Relaxed structures: Nb14WZn

One point defect at a time was put into Nb14WZn: Nb vacancy (site 1 of 5); W-on-Nb antisite (site 2 of 5); Nb vacancy (site 3 of 5). The perfect cell has 32 atoms. Its lattice was held, and the atoms relaxed.

Nb14WZn (P4/mmm), relaxed in r2SCAN:
{"group": "P4/mmm", "cell": {"a": 6.558, "c": 6.573}, "sites": [["Nb", "1a", 0, 0, 0], ["Nb", "1c", 0.5, 0.5, 0], ["Nb", "2e", 0, 0.5, 0.5], ["Nb", "2f", 0, 0.5, 0], ["Nb", "8r", 0.2457, 0.2457, 0.2509], ["W", "1b", 0, 0, 0.5], ["Zn", "1d", 0.5, 0.5, 0.5]]}

Nb14WZn (P4/mmm), relaxed in PBEsol:
{"group": "P4/mmm", "cell": {"a": 6.5, "c": 6.515}, "sites": [["Nb", "1a", 0, 0, 0], ["Nb", "1c", 0.5, 0.5, 0], ["Nb", "2e", 0, 0.5, 0.5], ["Nb", "2f", 0, 0.5, 0], ["Nb", "8r", 0.246, 0.246, 0.2506], ["W", "1b", 0, 0, 0.5], ["Zn", "1d", 0.5, 0.5, 0.5]]}

A neutral Nb vacancy (site 1 of 5) in Nb14WZn (P4/mmm), 32-atom cell, relaxed in r2SCAN:
{"group": "I4/mmm", "cell": {"a": 9.275, "c": 13.146}, "sites": [["Nb", "2b", 0, 0, 0.5], ["Nb", "4c", 0, 0.5, 0], ["Nb", "8f", 0.25, 0.25, 0.25], ["Nb", "8h", 0.2477, 0.2477, 0.5], ["Nb", "16n", 0, 0.2384, 0.1225], ["Nb", "16n", 0, 0.2491, 0.3735], ["W", "4e", 0, 0, 0.2527], ["Zn", "4d", 0, 0.5, 0.25]]}

A neutral Nb vacancy (site 1 of 5) in Nb14WZn (P4/mmm), 32-atom cell, relaxed in PBEsol:
{"group": "I4/mmm", "cell": {"a": 9.192, "c": 13.031}, "sites": [["Nb", "2b", 0, 0, 0.5], ["Nb", "4c", 0, 0.5, 0], ["Nb", "8f", 0.25, 0.25, 0.25], ["Nb", "8h", 0.2487, 0.2487, 0.5], ["Nb", "16n", 0, 0.2392, 0.1226], ["Nb", "16n", 0, 0.2489, 0.3741], ["W", "4e", 0, 0, 0.2523], ["Zn", "4d", 0, 0.5, 0.25]]}

A neutral W-on-Nb antisite (site 2 of 5) in Nb14WZn (P4/mmm), 32-atom cell, relaxed in r2SCAN:
{"group": "I4/mmm", "cell": {"a": 9.275, "c": 13.146}, "sites": [["Nb", "2b", 0, 0, 0.5], ["Nb", "4c", 0, 0.5, 0], ["Nb", "8f", 0.25, 0.25, 0.25], ["Nb", "8h", 0.2496, 0.2496, 0], ["Nb", "16n", 0, 0.2493, 0.1248], ["Nb", "16n", 0, 0.2561, 0.3743], ["W", "2a", 0, 0, 0], ["W", "4d", 0, 0.5, 0.25], ["Zn", "4e", 0, 0, 0.2537]]}

A neutral W-on-Nb antisite (site 2 of 5) in Nb14WZn (P4/mmm), 32-atom cell, relaxed in PBEsol:
{"group": "I4/mmm", "cell": {"a": 9.192, "c": 13.031}, "sites": [["Nb", "2b", 0, 0, 0.5], ["Nb", "4c", 0, 0.5, 0], ["Nb", "8f", 0.25, 0.25, 0.25], ["Nb", "8h", 0.2494, 0.2494, 0], ["Nb", "16n", 0, 0.2496, 0.1248], ["Nb", "16n", 0, 0.2556, 0.3746], ["W", "2a", 0, 0, 0], ["W", "4d", 0, 0.5, 0.25], ["Zn", "4e", 0, 0, 0.2535]]}

A neutral Nb vacancy (site 3 of 5) in Nb14WZn (P4/mmm), 32-atom cell, relaxed in r2SCAN:
{"group": "Fmmm", "cell": {"a": 13.117, "b": 13.117, "c": 13.146}, "sites": [["Nb", "4b", 0, 0, 0.5], ["Nb", "8c", 0, 0.25, 0.25], ["Nb", "8d", 0.25, 0, 0.25], ["Nb", "8e", 0.25, 0.25, 0], ["Nb", "8f", 0.25, 0.25, 0.25], ["Nb", "8i", 0, 0, 0.2532], ["Nb", "32p", 0.1197, 0.1203, 0.117], ["Nb", "32p", 0.1306, 0.1241, 0.3721], ["W", "8g", 0.2491, 0, 0.5], ["Zn", "8h", 0, 0.2389, 0.5]]}

A neutral Nb vacancy (site 3 of 5) in Nb14WZn (P4/mmm), 32-atom cell, relaxed in PBEsol:
{"group": "Fmmm", "cell": {"a": 13.0, "b": 13.0, "c": 13.031}, "sites": [["Nb", "4b", 0, 0, 0.5], ["Nb", "8c", 0, 0.25, 0.25], ["Nb", "8d", 0.25, 0, 0.25], ["Nb", "8e", 0.25, 0.25, 0], ["Nb", "8f", 0.25, 0.25, 0.25], ["Nb", "8i", 0, 0, 0.2523], ["Nb", "32p", 0.1196, 0.1204, 0.1172], ["Nb", "32p", 0.1304, 0.124, 0.3718], ["W", "8g", 0.2492, 0, 0.5], ["Zn", "8h", 0, 0.2388, 0.5]]}
